Relaxed structures: Cr2In

Shear strain was applied to Cr2In between [100] and [001]. The strain is the decrease of the right angle between them, in hundredths of a radian. Only the atoms relaxed in the strained cells.

Cr2In (I4/mmm), +1.8% shear strain between [100] and [001], relaxed in r2SCAN (VASP):
{"group": "C2/m", "cell": {"a": 9.89, "b": 3.013, "c": 3.013, "beta": 106.7}, "sites": [["Cr", "4i", 0.1943, 0.5, 0.6916], ["In", "2a", 0, 0, 0]]}

Cr2In (I4/mmm), +1.8% shear strain between [100] and [001], relaxed in PBEsol (GPAW):
{"group": "C2/m", "cell": {"a": 9.752, "b": 3.009, "c": 3.009, "beta": 106.94}, "sites": [["Cr", "4i", 0.1933, 0.5, 0.6906], ["In", "2a", 0, 0, 0]]}

Cr2In (I4/mmm), +1.8% shear strain between [100] and [001], relaxed in LDA (CP2K):
{"group": "C2/m", "cell": {"a": 9.724, "b": 2.977, "c": 2.978, "beta": 106.8}, "sites": [["Cr", "4i", 0.1941, 0.5, 0.6911], ["In", "2a", 0, 0, 0]]}

Cr2In (I4/mmm), +3.6% shear strain between [100] and [001], relaxed in r2SCAN (VASP):
{"group": "C2/m", "cell": {"a": 9.839, "b": 3.013, "c": 3.013, "beta": 105.76}, "sites": [["Cr", "4i", 0.1943, 0.5, 0.6889], ["In", "2a", 0, 0, 0]]}

Cr2In (I4/mmm), +3.6% shear strain between [100] and [001], relaxed in PBEsol (GPAW):
{"group": "C2/m", "cell": {"a": 9.701, "b": 3.009, "c": 3.01, "beta": 106.0}, "sites": [["Cr", "4i", 0.1933, 0.5, 0.6881], ["In", "2a", 0, 0, 0]]}

Cr2In (I4/mmm), +3.6% shear strain between [100] and [001], relaxed in LDA (CP2K):
{"group": "C2/m", "cell": {"a": 9.674, "b": 2.977, "c": 2.978, "beta": 105.85}, "sites": [["Cr", "4i", 0.1941, 0.5, 0.6884], ["In", "2a", 0, 0, 0]]}

Cr2In (I4/mmm), +5.4% shear strain between [100] and [001], relaxed in r2SCAN (VASP):
{"group": "C2/m", "cell": {"a": 9.789, "b": 3.013, "c": 3.014, "beta": 104.81}, "sites": [["Cr", "4i", 0.1943, 0.5, 0.6862], ["In", "2a", 0, 0, 0]]}

Cr2In (I4/mmm), +5.4% shear strain between [100] and [001], relaxed in PBEsol (GPAW):
{"group": "C2/m", "cell": {"a": 9.651, "b": 3.009, "c": 3.01, "beta": 105.05}, "sites": [["Cr", "4i", 0.1932, 0.5, 0.6859], ["In", "2a", 0, 0, 0]]}

Cr2In (I4/mmm), +5.4% shear strain between [100] and [001], relaxed in LDA (CP2K):
{"group": "C2/m", "cell": {"a": 9.624, "b": 2.977, "c": 2.978, "beta": 104.91}, "sites": [["Cr", "4i", 0.194, 0.5, 0.686], ["In", "2a", 0, 0, 0]]}
